Relaxed structures: SrPbSn2O6

A uniaxial stress strained SrPbSn2O6 along [001]. Positive strain is tensile. The atoms and the rest of the lattice relaxed, so that the only stress is the imposed one.

SrPbSn2O6 (I-42m), -2% uniaxial strain along [001], relaxed in PBE (VASP):
{"group": "I-42m", "cell": {"a": 5.793, "c": 8.211}, "sites": [["O", "4c", 0, 0.5, 0], ["O", "8i", 0.1981, 0.1981, 0.2476], ["Pb", "2b", 0, 0, 0.5], ["Sn", "4d", 0, 0.5, 0.25], ["Sr", "2a", 0, 0, 0]]}

SrPbSn2O6 (I-42m), -1% uniaxial strain along [001], relaxed in PBE (VASP):
{"group": "I-42m", "cell": {"a": 5.774, "c": 8.295}, "sites": [["O", "4c", 0, 0.5, 0], ["O", "8i", 0.1965, 0.1965, 0.2475], ["Pb", "2b", 0, 0, 0.5], ["Sn", "4d", 0, 0.5, 0.25], ["Sr", "2a", 0, 0, 0]]}

SrPbSn2O6 (I-42m), +1% uniaxial strain along [001], relaxed in PBE (VASP):
{"group": "I-42m", "cell": {"a": 5.738, "c": 8.463}, "sites": [["O", "4c", 0, 0.5, 0], ["O", "8i", 0.1935, 0.1935, 0.2472], ["Pb", "2b", 0, 0, 0.5], ["Sn", "4d", 0, 0.5, 0.25], ["Sr", "2a", 0, 0, 0]]}

SrPbSn2O6 (I-42m), +2% uniaxial strain along [001], relaxed in PBE (VASP):
{"group": "I-42m", "cell": {"a": 5.72, "c": 8.547}, "sites": [["O", "4c", 0, 0.5, 0], ["O", "8i", 0.192, 0.192, 0.2471], ["Pb", "2b", 0, 0, 0.5], ["Sn", "4d", 0, 0.5, 0.25], ["Sr", "2a", 0, 0, 0]]}

SrPbSn2O6 (I-42m), +2% uniaxial strain along [001], other dimensions held, relaxed in PBE (VASP):
{"group": "I-42m", "cell": {"a": 5.756, "c": 8.547}, "sites": [["O", "4c", 0, 0.5, 0], ["O", "8i", 0.1931, 0.1931, 0.2473], ["Pb", "2b", 0, 0, 0.5], ["Sn", "4d", 0, 0.5, 0.25], ["Sr", "2a", 0, 0, 0]]}
